Computed properties of WVO4 (P-6m2)

WVO4 was modelled from WVS4 (P-6m2; itself made from WS2 by substitution) by replacing S by O.

Method
VASP relaxed the cell in PBE+D3(BJ), with PBE PAW potentials (O, V_sv, W_sv), a 520 eV cutoff, Gaussian smearing of 0.1 eV. That geometry also served for LDA (our DFT code).

Computing times, on virtual CPUs of a shared Intel Xeon (Granite Rapids) server
Method | k-points | One run
PBE+D3(BJ) (VASP) | 18×18×4 | not given
LDA (our DFT code) | 18×18×4 | 2.7 min on 1 CPU
One run is the wall time to compute the 6-atom cell from scratch, at fixed geometry with those k-points, plus any analysis of its bands, orbitals and charges, which differs between methods.

The density of states is a broadened average over interpolated bands, and can be 20% or more from the value at the Fermi level itself. PBE+D3(BJ) often misses the gap of magnetic compounds like this one. Bulk WVO4 was computed with parallel spins. At its relaxed geometry under PBE+D3(BJ), one antiparallel start ends about 30 meV per magnetic atom higher, and no other order was tried.

Structure
Hexagonal, P-6m2 (No. 187), with a = 2.793 Å, c = 9.795 Å
O 2i (2/3, 1/3, 0.373), 2g (0, 0, 0.115)
V 1e (2/3, 1/3, 0)
W 1b (0, 0, 1/2)

Properties
Property | Method and value
Formation energy (eV/atom) | PBE+D3(BJ) gives −1.980
Spin moment per atom (μB) | PBE+D3(BJ) gives 0.10, LDA gives 0.08
Volume per atom (Å³) | PBE+D3(BJ) gives 11.03
Density of states at E_F (states/eV per atom) | PBE+D3(BJ) gives 0.31, LDA gives 0.39

It has no band gap in PBE+D3(BJ), and the states at the Fermi level are mainly V d.